Relaxed structures: TaCo4Ga3

Films of TaCo4Ga3 with (100) faces were cut to different thicknesses. Each has the bulk's composition, and bare surfaces. Indices refer to the conventional cell of the ordered crystal (I4/mmm). On the cubic axes of the simpler crystal in which Ga and Ta aren't told apart, (100) is of the type {110}. The in-plane lattice was held at the bulk's, and all atoms relaxed.

TaCo4Ga3 (I4/mmm), spin-polarized, relaxed in r2SCAN+rVV10:
{"group": "I4/mmm", "cell": {"a": 4.098, "c": 11.597}, "sites": [["Co", "8g", 0, 0.5, 0.128], ["Ga", "2b", 0, 0, 0.5], ["Ga", "4e", 0, 0, 0.2504], ["Ta", "2a", 0, 0, 0]]}

The (100) surface of TaCo4Ga3 (I4/mmm), 4.1 Å film, spin-polarized, relaxed in r2SCAN:
16
Lattice="11.6273 0 0 0 4.1126 0 0 0 15.0434" pbc="T T F"
Ga 3.015 2.056 6.195
Ga 8.612 2.056 6.195
Ga 0 2.056 6.364
Co 1.533 0 6.529
Co 10.095 0 6.529
Ta 5.814 2.056 6.615
Co 4.209 0 6.796
Co 7.418 0 6.796
Co 1.605 2.056 8.248
Co 10.023 2.056 8.248
Ta 0 0 8.429
Co 4.281 2.056 8.514
Co 7.346 2.056 8.514
Ga 5.814 0 8.679
Ga 2.799 0 8.849
Ga 8.828 0 8.849

The (100) surface of TaCo4Ga3 (I4/mmm), 4.1 Å film, spin-polarized, relaxed in PBEsol:
16
Lattice="11.5958 0 0 0 4.0868 0 0 0 15.0434" pbc="T T F"
Ga 0 2.043 6.342
Ga 2.979 2.043 6.27
Ga 8.617 2.043 6.27
Co 1.479 0 6.549
Co 10.116 0 6.549
Ta 5.798 2.043 6.641
Co 4.235 0 6.773
Co 7.36 0 6.773
Co 1.563 2.043 8.271
Co 10.033 2.043 8.271
Ta 0 0 8.402
Co 4.319 2.043 8.495
Co 7.277 2.043 8.495
Ga 5.798 0 8.702
Ga 2.819 0 8.773
Ga 8.777 0 8.773

The (100) surface of TaCo4Ga3 (I4/mmm), 4.1 Å film, spin-polarized, relaxed in r2SCAN+rVV10:
16
Lattice="11.6018 0 0 0 4.0975 0 0 0 15.0434" pbc="T T F"
Ga 3.003 2.049 6.191
Ga 8.599 2.049 6.191
Ga 0 2.049 6.366
Co 1.527 0 6.536
Co 10.074 0 6.536
Ta 5.801 2.049 6.608
Co 4.195 0 6.797
Co 7.407 0 6.797
Co 1.606 2.049 8.246
Co 9.996 2.049 8.246
Ta 0 0 8.436
Co 4.274 2.049 8.507
Co 7.328 2.049 8.507
Ga 5.801 0 8.678
Ga 2.798 0 8.853
Ga 8.804 0 8.853

The (100) surface of TaCo4Ga3 (I4/mmm), 6.1 Å film, spin-polarized, relaxed in r2SCAN:
24
Lattice="11.6273 0 0 0 4.1126 0 0 0 17.0867" pbc="T T F"
Ga 2.951 2.056 6.337
Ga 8.677 2.056 6.337
Co 1.494 0 6.526
Co 10.133 0 6.526
Ga 0 2.056 6.507
Ta 5.814 2.056 6.503
Co 4.315 0 6.626
Co 7.312 0 6.626
Ta 0 0 8.543
Ga 2.88 0 8.543
Ga 5.814 0 8.543
Ga 8.747 0 8.543
Co 1.538 2.056 8.543
Co 4.402 2.056 8.543
Co 7.225 2.056 8.543
Co 10.089 2.056 8.543
Co 4.315 0 10.461
Co 7.312 0 10.461
Co 1.494 0 10.561
Co 10.133 0 10.561
Ga 0 2.056 10.579
Ta 5.814 2.056 10.584
Ga 2.951 2.056 10.749
Ga 8.677 2.056 10.749

The (100) surface of TaCo4Ga3 (I4/mmm), 6.1 Å film, spin-polarized, relaxed in PBEsol:
24
Lattice="11.5958 0 0 0 4.0868 0 0 0 17.0867" pbc="T T F"
Ga 2.93 2.043 6.276
Ga 8.666 2.043 6.276
Ga 0 2.043 6.469
Ta 5.798 2.043 6.507
Co 1.512 0 6.598
Co 10.084 0 6.598
Co 4.283 0 6.674
Co 7.313 0 6.674
Ta 0 0 8.543
Ga 2.863 0 8.543
Ga 5.798 0 8.543
Ga 8.733 0 8.543
Co 1.52 2.043 8.543
Co 4.365 2.043 8.543
Co 7.23 2.043 8.543
Co 10.076 2.043 8.543
Co 4.283 0 10.413
Co 7.313 0 10.413
Co 1.512 0 10.489
Co 10.084 0 10.489
Ga 0 2.043 10.618
Ta 5.798 2.043 10.58
Ga 2.93 2.043 10.811
Ga 8.666 2.043 10.811

The (100) surface of TaCo4Ga3 (I4/mmm), 6.1 Å film, spin-polarized, relaxed in r2SCAN+rVV10:
24
Lattice="11.6018 0 0 0 4.0975 0 0 0 17.0867" pbc="T T F"
Ga 2.946 2.049 6.342
Ga 8.656 2.049 6.342
Co 1.493 0 6.535
Co 10.109 0 6.535
Ga 0 2.049 6.51
Ta 5.801 2.049 6.501
Co 4.305 0 6.637
Co 7.297 0 6.637
Ta 0 0 8.543
Ga 2.875 0 8.543
Ga 5.801 0 8.543
Ga 8.727 0 8.543
Co 1.536 2.049 8.543
Co 4.389 2.049 8.543
Co 7.212 2.049 8.543
Co 10.065 2.049 8.543
Co 4.305 0 10.45
Co 7.297 0 10.45
Co 1.493 0 10.552
Co 10.109 0 10.552
Ga 0 2.049 10.576
Ta 5.801 2.049 10.586
Ga 2.946 2.049 10.745
Ga 8.656 2.049 10.745

The (100) surface of TaCo4Ga3 (I4/mmm), 8.2 Å film, spin-polarized, relaxed in r2SCAN:
32
Lattice="11.6273 0 0 0 4.1126 0 0 0 19.1301" pbc="T T F"
Ga 2.958 2.056 6.347
Ga 8.669 2.056 6.347
Co 1.51 0 6.473
Co 10.118 0 6.473
Ga 0 2.056 6.453
Ta 5.814 2.056 6.53
Co 4.321 0 6.611
Co 7.307 0 6.611
Ta 0 0 8.457
Co 1.501 2.056 8.508
Co 4.371 2.056 8.537
Co 7.256 2.056 8.537
Co 10.127 2.056 8.508
Ga 2.896 0 8.555
Ga 5.814 0 8.589
Ga 8.732 0 8.555
Ga 0 2.056 10.541
Co 1.442 0 10.593
Co 4.313 0 10.622
Co 7.314 0 10.622
Co 10.185 0 10.593
Ga 2.918 2.056 10.575
Ga 8.709 2.056 10.575
Ta 5.814 2.056 10.673
Co 1.493 2.056 12.519
Co 10.134 2.056 12.519
Ta 0 0 12.6
Ga 5.814 0 12.677
Co 4.304 2.056 12.657
Co 7.323 2.056 12.657
Ga 2.856 0 12.783
Ga 8.772 0 12.783

The (100) surface of TaCo4Ga3 (I4/mmm), 8.2 Å film, spin-polarized, relaxed in PBEsol:
32
Lattice="11.5958 0 0 0 4.0868 0 0 0 19.1301" pbc="T T F"
Ga 2.946 2.043 6.249
Ga 8.65 2.043 6.249
Ga 0 2.043 6.419
Ta 5.798 2.043 6.524
Co 1.557 0 6.614
Co 10.038 0 6.614
Co 4.273 0 6.703
Co 7.323 0 6.703
Ta 0 0 8.456
Co 1.5 2.043 8.538
Co 4.352 2.043 8.527
Co 7.244 2.043 8.527
Co 10.096 2.043 8.538
Ga 2.885 0 8.593
Ga 5.798 0 8.602
Ga 8.711 0 8.593
Ga 0 2.043 10.528
Ga 2.913 2.043 10.537
Ga 8.683 2.043 10.537
Co 1.446 0 10.603
Co 4.298 0 10.592
Co 7.298 0 10.592
Co 10.15 0 10.603
Ta 5.798 2.043 10.674
Co 1.525 2.043 12.427
Co 10.071 2.043 12.427
Co 4.24 2.043 12.516
Co 7.355 2.043 12.516
Ta 0 0 12.607
Ga 5.798 0 12.711
Ga 2.852 0 12.881
Ga 8.744 0 12.881

The (100) surface of TaCo4Ga3 (I4/mmm), 8.2 Å film, spin-polarized, relaxed in r2SCAN+rVV10:
32
Lattice="11.6018 0 0 0 4.0975 0 0 0 19.1301" pbc="T T F"
Ga 2.95 2.049 6.351
Ga 8.652 2.049 6.351
Co 1.507 0 6.485
Co 10.095 0 6.485
Ga 0 2.049 6.458
Ta 5.801 2.049 6.532
Co 4.309 0 6.622
Co 7.293 0 6.622
Ta 0 0 8.464
Co 1.499 2.049 8.514
Co 4.359 2.049 8.539
Co 7.243 2.049 8.539
Co 10.103 2.049 8.514
Ga 2.89 0 8.559
Ga 5.801 0 8.59
Ga 8.712 0 8.559
Ga 0 2.049 10.54
Co 1.442 0 10.591
Co 4.302 0 10.616
Co 7.3 0 10.616
Co 10.16 0 10.591
Ga 2.911 2.049 10.571
Ga 8.691 2.049 10.571
Ta 5.801 2.049 10.666
Co 1.492 2.049 12.508
Co 10.11 2.049 12.508
Ta 0 0 12.598
Co 4.294 2.049 12.645
Co 7.308 2.049 12.645
Ga 5.801 0 12.672
Ga 2.851 0 12.779
Ga 8.751 0 12.779

The (100) surface of TaCo4Ga3 (I4/mmm), 10.2 Å film, spin-polarized, relaxed in r2SCAN:
40
Lattice="11.6273 0 0 0 4.1126 0 0 0 21.1734" pbc="T T F"
Ga 2.944 2.056 6.325
Ga 8.683 2.056 6.325
Co 1.501 0 6.48
Co 10.127 0 6.48
Ga 0 2.056 6.474
Ta 5.814 2.056 6.501
Co 4.305 0 6.584
Co 7.322 0 6.584
Ta 0 0 8.486
Ga 5.814 0 8.539
Co 1.503 2.056 8.52
Co 4.363 2.056 8.504
Co 7.265 2.056 8.504
Co 10.124 2.056 8.52
Ga 2.891 0 8.55
Ga 8.736 0 8.55
Co 1.474 0 10.587
Co 4.338 0 10.587
Co 7.29 0 10.587
Co 10.153 0 10.587
Ga 0 2.056 10.587
Ga 2.905 2.056 10.587
Ta 5.814 2.056 10.587
Ga 8.723 2.056 10.587
Ga 2.891 0 12.623
Ga 5.814 0 12.634
Ga 8.736 0 12.623
Ta 0 0 12.688
Co 1.503 2.056 12.654
Co 4.363 2.056 12.67
Co 7.265 2.056 12.67
Co 10.124 2.056 12.654
Co 4.305 0 14.589
Co 7.322 0 14.589
Co 1.501 0 14.693
Co 10.127 0 14.693
Ga 0 2.056 14.7
Ta 5.814 2.056 14.673
Ga 2.944 2.056 14.848
Ga 8.683 2.056 14.848

The (100) surface of TaCo4Ga3 (I4/mmm), 10.2 Å film, spin-polarized, relaxed in PBEsol:
40
Lattice="11.5958 0 0 0 4.0868 0 0 0 21.1734" pbc="T T F"
Ga 2.93 2.043 6.256
Ga 8.665 2.043 6.256
Ga 0 2.043 6.44
Ta 5.798 2.043 6.524
Co 1.546 0 6.617
Co 10.05 0 6.617
Co 4.266 0 6.696
Co 7.33 0 6.696
Ta 0 0 8.473
Co 4.343 2.043 8.544
Co 7.253 2.043 8.544
Ga 2.879 0 8.59
Ga 5.798 0 8.555
Ga 8.717 0 8.59
Co 1.5 2.043 8.574
Co 10.096 2.043 8.574
Co 1.471 0 10.587
Co 4.332 0 10.587
Co 7.263 0 10.587
Co 10.125 0 10.587
Ga 0 2.043 10.587
Ga 2.892 2.043 10.587
Ta 5.798 2.043 10.587
Ga 8.704 2.043 10.587
Ga 2.879 0 12.584
Ga 5.798 0 12.619
Ga 8.717 0 12.584
Co 1.5 2.043 12.599
Co 4.343 2.043 12.629
Co 7.253 2.043 12.629
Co 10.096 2.043 12.599
Ta 0 0 12.7
Co 4.266 0 14.477
Co 7.33 0 14.477
Co 1.546 0 14.557
Co 10.05 0 14.557
Ta 5.798 2.043 14.65
Ga 0 2.043 14.734
Ga 2.93 2.043 14.918
Ga 8.665 2.043 14.918

The (100) surface of TaCo4Ga3 (I4/mmm), 10.2 Å film, spin-polarized, relaxed in r2SCAN+rVV10:
40
Lattice="11.6018 0 0 0 4.0975 0 0 0 21.1734" pbc="T T F"
Ga 2.936 2.049 6.334
Ga 8.665 2.049 6.334
Co 1.499 0 6.495
Co 10.103 0 6.495
Ga 0 2.049 6.479
Ta 5.801 2.049 6.506
Co 4.294 0 6.601
Co 7.308 0 6.601
Ta 0 0 8.492
Ga 5.801 0 8.545
Co 1.502 2.049 8.526
Co 4.35 2.049 8.511
Co 7.252 2.049 8.511
Co 10.1 2.049 8.526
Ga 2.886 0 8.558
Ga 8.716 0 8.558
Co 1.472 0 10.587
Co 4.328 0 10.587
Co 7.274 0 10.587
Co 10.13 0 10.587
Ga 0 2.049 10.587
Ga 2.897 2.049 10.587
Ta 5.801 2.049 10.587
Ga 8.705 2.049 10.587
Ga 2.886 0 12.615
Ga 5.801 0 12.628
Ga 8.716 0 12.615
Co 1.502 2.049 12.647
Co 10.1 2.049 12.647
Ta 0 0 12.681
Co 4.35 2.049 12.662
Co 7.252 2.049 12.662
Co 4.294 0 14.573
Co 7.308 0 14.573
Co 1.499 0 14.678
Co 10.103 0 14.678
Ga 0 2.049 14.694
Ta 5.801 2.049 14.667
Ga 2.936 2.049 14.84
Ga 8.665 2.049 14.84
